Relaxed structures: W2CoNi

Biaxial strain was applied to W2CoNi in the (001) plane. Positive strain is tensile. Indices refer to the conventional cell of the ordered crystal (Pmmm). On the tetragonal axes of the simpler crystal in which Co and Ni aren't told apart, (001) is of the type {100}. The atoms and the rest of the lattice relaxed, so that the only stress is the imposed one.

W2CoNi (Pmmm), +0.75% biaxial strain in the (001) plane, relaxed in PBE (GPAW):
{"group": "Pmmm", "cell": {"a": 2.69, "b": 3.761, "c": 5.305}, "sites": [["Co", "1c", 0, 0, 0.5], ["Ni", "1a", 0, 0, 0], ["W", "2t", 0.5, 0.5, 0.2524]]}

W2CoNi (Pmmm), +1.5% biaxial strain in the (001) plane, relaxed in PBE (GPAW):
{"group": "Pmmm", "cell": {"a": 2.71, "b": 3.789, "c": 5.284}, "sites": [["Co", "1c", 0, 0, 0.5], ["Ni", "1a", 0, 0, 0], ["W", "2t", 0.5, 0.5, 0.2523]]}

W2CoNi (Pmmm), +2.25% biaxial strain in the (001) plane, relaxed in PBE (GPAW):
{"group": "Pmmm", "cell": {"a": 2.73, "b": 3.817, "c": 5.265}, "sites": [["Co", "1c", 0, 0, 0.5], ["Ni", "1a", 0, 0, 0], ["W", "2t", 0.5, 0.5, 0.2522]]}

W2CoNi (Pmmm), +2.25% biaxial strain in the (001) plane, other dimensions held, relaxed in PBE (GPAW):
{"group": "Pmmm", "cell": {"a": 2.73, "b": 3.817, "c": 5.329}, "sites": [["Co", "1c", 0, 0, 0.5], ["Ni", "1a", 0, 0, 0], ["W", "2t", 0.5, 0.5, 0.2525]]}
